Cu2As2SeS (Pmc21)

Cu2As2SeS was derived from CuAsS (Pnma) by making a 1 + 1 superlattice of S and Se (010) planes.

Method
Structure relaxed by r2SCAN in the program VASP. Relaxed separately: PBEsol (VASP) and the machine-learned potential MACE-MPA-0.

Computing times, on virtual CPUs of a shared Intel Xeon server
Method | k-points | One run
r2SCAN (VASP) | 8×5×3 | not given
r2SCAN (GPAW) | 8×5×3 | 2.3 min on 8 CPUs
PBEsol (VASP) | 8×5×3 | not given
LAK (VASP) | 8×5×3 | not given
MGGAC (VASP) | 8×5×3 | not given
HSE06 (VASP) | 8×6×4 | not given
MACE-MPA-0 | n/a | under 1 s on 1 CPU
One run is the wall time to compute the 12-atom cell from scratch, at fixed geometry with those k-points, plus any analysis of its bands, orbitals and charges, which differs between methods. HSE06 (VASP) takes its exact exchange from every second k-point along each axis.

The formation energy's elemental references include the S8 molecule. The density of states is a broadened average over interpolated bands, and can be 20% or more from the value at the Fermi level itself.

Structure
data_Cu2As2SeS
_symmetry_space_group_name_H-M 'Pmc21'
_symmetry_Int_Tables_number 26
_cell_length_a 3.846
_cell_length_b 5.498
_cell_length_c 11.526
_cell_angle_alpha 90
_cell_angle_beta 90
_cell_angle_gamma 90
loop_
_atom_site_label
_atom_site_fract_x
_atom_site_fract_y
_atom_site_fract_z
Se1 0 0.585 0.1696
S1 0.5 0.0827 0.3354
Cu1 0 0.3034 0.3303
Cu2 0.5 0.1511 0.6738
As1 0 0.5996 0.4802
As2 0.5 0.1089 0.0107

Stability
At 0 K, MACE-MPA-0 finds no imaginary vibration in a supercell of 48 atoms.

Properties
Formation energy (eV/atom): r2SCAN gives −0.216, PBEsol gives −0.147, MACE-MPA-0 gives −0.155
Volume per atom (Å³): r2SCAN gives 20.31, PBEsol gives 19.96, MACE-MPA-0 gives 21.10
Bulk modulus (GPa): MACE-MPA-0 gives 55
Density of states within 0.4 eV of E_F (states/eV per atom): r2SCAN gives 0.10, PBEsol gives 0.13

It has no band gap in r2SCAN, and the states at the Fermi level are mainly Cu d and As p.